Relaxed structures from a DFT study of interstitial Zn in AlAs (F-43m)

They can include metastable forms and reference structures, such as a clean host or a free molecule. Learned potentials proposed many of the starting structures, and made any amorphous part.

A periodic cell (Al27As27Zn), relaxed in DD-RSH-CAM:
55
Lattice="-8.5181 0 8.5181 0 8.5181 8.5181 -8.5181 8.5181 0" pbc="T T T"
Al -0.012 0.01 0.017
Al -2.855 2.856 0.017
Al -5.705 5.701 0.038
Al -8.511 5.701 2.845
Al -5.7 8.519 2.847
Al -2.851 0.025 2.854
Al -5.689 2.85 2.86
Al -0.017 2.857 2.858
Al -2.854 5.696 2.858
As -4.273 4.277 4.275
As -7.113 7.12 4.279
As -9.955 9.962 4.264
Al -5.694 0.025 5.698
Al -8.531 2.855 5.694
Al -2.858 2.85 5.691
Al -11.326 5.73 5.74
Al -5.691 5.695 5.693
Al -0.033 5.698 5.706
Al -8.548 8.531 5.676
Al -2.847 8.524 5.702
Al -5.767 11.287 5.775
As -7.113 4.277 7.113
As -9.924 7.138 7.139
As -4.278 7.122 7.114
As -12.8 9.959 7.115
As -9.961 12.794 7.107
As -7.172 9.893 7.172
Al -5.692 2.855 8.531
Al -8.53 5.675 8.538
Al -2.844 5.701 8.513
Al -11.386 8.53 8.519
Al -8.532 11.387 8.531
Al -5.676 8.527 8.551
As -7.13 7.129 9.939
As -9.889 9.894 9.895
As -12.761 12.786 9.916
As -9.954 4.277 9.954
As -12.786 7.12 9.952
As -15.631 9.959 9.955
As -4.265 9.96 9.953
As -7.107 12.792 9.961
As -9.954 15.634 9.955
Al -5.724 5.721 11.337
Al -11.294 11.285 11.295
Al -8.516 8.526 11.393
As -9.952 7.12 12.793
As -12.793 9.924 12.792
As -7.113 9.96 12.802
Zn -12.784 12.729 12.799
As -15.663 12.787 12.822
As -9.921 12.791 12.766
As -12.787 15.672 12.798
As -9.951 9.958 15.633
As -15.629 15.633 15.63
As -12.817 12.794 15.666

A periodic cell (Al27As27Zn, charge +2), relaxed in DD-RSH-CAM:
55
Lattice="-8.5181 0 8.5181 0 8.5181 8.5181 -8.5181 8.5181 0" pbc="T T T"
Al -2.855 2.845 0.127
Al -5.767 5.728 0.072
Al -8.484 8.447 0.086
Al -8.502 5.725 2.806
Al -5.78 8.448 2.79
Al -2.863 0.014 2.876
Al -5.692 2.839 2.87
Al -2.866 5.661 2.874
Al -8.56 11.353 2.88
As -4.281 4.254 4.281
As -7.129 7.089 4.304
As -9.967 9.941 4.288
Al -5.69 0.011 5.702
Al -8.437 2.838 5.704
Al -2.867 2.836 5.699
Al -5.687 5.661 5.697
Al -0.043 5.657 5.698
Al -11.378 5.79 5.705
Al -2.86 8.415 5.693
Al -8.552 8.53 5.698
Al -5.809 11.358 5.693
As -7.108 4.278 7.139
As -9.937 7.115 7.142
As -4.295 7.091 7.129
As -12.795 9.938 7.115
As -7.129 9.924 7.132
As -9.966 12.767 7.114
Al -2.864 5.656 8.517
Al -11.384 8.525 8.528
Al -5.7 8.515 8.542
Al -14.203 11.351 8.52
Al -8.553 11.353 8.525
Al -8.526 5.689 8.55
As -9.946 9.919 9.946
As -12.82 12.794 9.943
As -9.937 4.282 9.974
As -12.783 7.092 9.958
As -7.112 7.107 9.961
As -4.293 9.928 9.969
As -15.646 9.975 9.954
As -7.129 12.757 9.96
As -10.001 15.611 9.957
Al -11.383 11.351 11.269
Al -5.704 5.684 11.372
Al -8.532 8.512 11.373
As -9.945 7.088 12.779
As -12.832 9.906 12.76
As -7.109 9.925 12.785
As -15.654 12.799 12.775
As -9.948 12.792 12.788
As -12.819 15.633 12.781
Zn -11.407 11.344 14.214
As -15.647 15.613 15.605
As -9.931 9.914 15.665
As -12.815 12.803 15.657

A periodic cell (Al27As27Zn, charge +1, atomic moments summing to 0.5 μB), relaxed in r2SCAN:
55
Lattice="-8.5181 0 8.5181 0 8.5181 8.5181 -8.5181 8.5181 0" pbc="T T T"
Al -0.027 2.809 2.817
Al -2.849 5.644 2.829
Al -5.711 8.509 2.823
As -4.273 4.252 4.243
As -7.106 7.087 4.243
As -9.957 9.921 4.239
Al -8.546 8.492 5.647
Al -2.861 2.812 5.651
Al -5.698 5.661 5.666
Al -2.849 8.502 5.683
As -7.118 4.247 7.081
As -9.952 7.088 7.085
As -4.274 7.085 7.076
As -12.794 9.93 7.083
As -7.108 9.908 7.081
As -9.971 12.764 7.088
Zn -7.074 12.765 7.081
Al -5.699 2.828 8.497
Al -8.533 5.663 8.498
Al -2.869 5.675 8.515
Al -11.365 8.517 8.481
Al -5.679 8.489 8.516
Al -0.027 8.509 8.517
Al -2.847 11.325 8.518
Al -14.132 5.738 8.586
Al -8.592 11.279 8.561
As -9.953 4.25 9.923
As -7.121 7.086 9.919
As -15.63 9.927 9.919
As -4.271 9.918 9.926
As -12.796 12.76 9.915
As -7.113 12.766 9.94
As -9.956 15.603 9.923
As -12.744 7.132 9.962
As -9.979 9.899 9.953
Al -5.677 5.678 11.321
Al -8.512 8.509 11.339
Al -2.854 8.497 11.342
Al -11.366 11.364 11.334
Al -5.678 11.326 11.351
Al -8.547 14.196 11.355
As -9.978 7.121 12.73
As -12.744 9.889 12.719
As -15.618 12.764 12.742
As -7.116 9.928 12.762
As -9.949 12.763 12.764
As -12.792 15.604 12.757
Al -8.599 5.721 14.116
Al -14.138 11.26 14.104
Al -5.676 8.516 14.165
Al -8.533 11.344 14.183
Al -11.358 14.199 14.162
As -9.951 9.926 15.601
As -12.777 12.765 15.594
As -15.623 15.619 15.601
